Relaxed structures: Sc6CoNi

A uniaxial stress strained Sc6CoNi along [010]. Positive strain is tensile. Indices refer to the conventional cell of the ordered crystal (Pmmm). On the tetragonal axes of the simpler crystal in which Co and Ni aren't told apart, [010] is of the type <100>. The atoms and the rest of the lattice relaxed, so that the only stress is the imposed one.

Sc6CoNi (Pmmm), -2.4% uniaxial strain along [010], spin-polarized, relaxed in PBEsol (VASP):
{"group": "Pmmm", "cell": {"a": 3.158, "b": 6.166, "c": 7.942}, "sites": [["Co", "1c", 0, 0, 0.5], ["Ni", "1g", 0, 0.5, 0.5], ["Sc", "1a", 0, 0, 0], ["Sc", "1e", 0, 0.5, 0], ["Sc", "4v", 0.5, 0.2467, 0.3108]]}

Sc6CoNi (Pmmm), -1.2% uniaxial strain along [010], spin-polarized, relaxed in PBEsol (VASP):
{"group": "Pmmm", "cell": {"a": 3.153, "b": 6.242, "c": 7.881}, "sites": [["Co", "1c", 0, 0, 0.5], ["Ni", "1g", 0, 0.5, 0.5], ["Sc", "1a", 0, 0, 0], ["Sc", "1e", 0, 0.5, 0], ["Sc", "4v", 0.5, 0.2465, 0.3103]]}

Sc6CoNi (Pmmm), +1.2% uniaxial strain along [010], spin-polarized, relaxed in PBEsol (VASP):
{"group": "Pmmm", "cell": {"a": 3.141, "b": 6.394, "c": 7.771}, "sites": [["Co", "1c", 0, 0, 0.5], ["Ni", "1g", 0, 0.5, 0.5], ["Sc", "1a", 0, 0, 0], ["Sc", "1e", 0, 0.5, 0], ["Sc", "4v", 0.5, 0.2461, 0.3093]]}

Sc6CoNi (Pmmm), +2.4% uniaxial strain along [010], spin-polarized, relaxed in PBEsol (VASP):
{"group": "Pmmm", "cell": {"a": 3.134, "b": 6.47, "c": 7.722}, "sites": [["Co", "1c", 0, 0, 0.5], ["Ni", "1g", 0, 0.5, 0.5], ["Sc", "1a", 0, 0, 0], ["Sc", "1e", 0, 0.5, 0], ["Sc", "4v", 0.5, 0.2459, 0.3087]]}

Sc6CoNi (Pmmm), +2.4% uniaxial strain along [010], other dimensions held, spin-polarized, relaxed in PBEsol (VASP):
{"group": "Pmmm", "cell": {"a": 3.148, "b": 6.47, "c": 7.823}, "sites": [["Co", "1c", 0, 0, 0.5], ["Ni", "1g", 0, 0.5, 0.5], ["Sc", "1a", 0, 0, 0], ["Sc", "1e", 0, 0.5, 0], ["Sc", "4v", 0.5, 0.2459, 0.3102]]}
